Relaxed structures: HfSnSe2Te2

In a sheet of HfSnSe2Te2, a fraction x of the Se atoms was replaced by S. Every composition used one cell of 12 atoms with 4 of these sites, and the atoms and the in-plane lattice relaxed.

A sheet of Hf2Sn2Se3STe4, relaxed in PBE (VASP):
12
Lattice="3.8588 6.9114 0 -7.7176 0 0 0 0 16.6905" pbc="T T F"
Te -3.851 2.278 6.448
Te -0.008 2.278 6.448
Se -1.929 5.673 6.823
S 1.929 5.704 7.009
Hf -1.929 3.449 8.25
Hf 1.929 3.523 8.184
Sn -3.85 6.906 8.435
Sn -0.009 6.906 8.435
Se -1.929 1.311 9.897
Se -5.788 1.37 9.873
Te -3.861 4.491 10.17
Te 0.002 4.491 10.17

A sheet of HfSnSeSTe2, relaxed in PBE (VASP):
12
Lattice="3.8372 6.8587 0 -7.6745 0 0 0 0 16.6676" pbc="T T F"
Te -3.826 2.328 6.455
Te -0.011 2.328 6.455
Se -1.919 5.601 6.782
S 1.919 5.582 6.99
Sn -3.837 0 8.334
Sn 0 0 8.334
Hf -1.919 3.429 8.334
Hf 1.919 3.429 8.334
S -5.756 1.276 9.678
Se -1.919 1.257 9.886
Te -3.826 4.53 10.212
Te -0.011 4.53 10.212

A sheet of Hf2Sn2SeS3Te4, relaxed in PBE (VASP):
12
Lattice="3.8329 6.8091 0 -7.6659 0 0 0 0 16.6447" pbc="T T F"
Te -3.818 2.384 6.484
Te -0.015 2.384 6.484
Se -1.916 5.451 6.766
S 1.916 5.498 6.943
Sn -3.831 6.805 8.22
Sn -0.002 6.805 8.22
Hf 1.916 3.408 8.431
Hf -1.916 3.342 8.5
S -5.749 1.232 9.651
S -1.916 1.176 9.679
Te -3.831 4.59 10.246
Te -0.002 4.59 10.246

A sheet of HfSnS2Te2, relaxed in PBE (VASP):
12
Lattice="3.813 6.7519 0 -7.6259 0 0 0 0 16.6219" pbc="T T F"
Te -3.813 2.277 6.413
Te 0 2.277 6.413
S -1.906 5.502 6.94
S 1.906 5.502 6.94
Sn -3.813 0 8.311
Sn 0 0 8.311
Hf -1.906 3.376 8.311
Hf 1.906 3.376 8.311
S -5.719 1.25 9.682
S -1.906 1.25 9.682
Te -3.813 4.475 10.209
Te 0 4.475 10.209
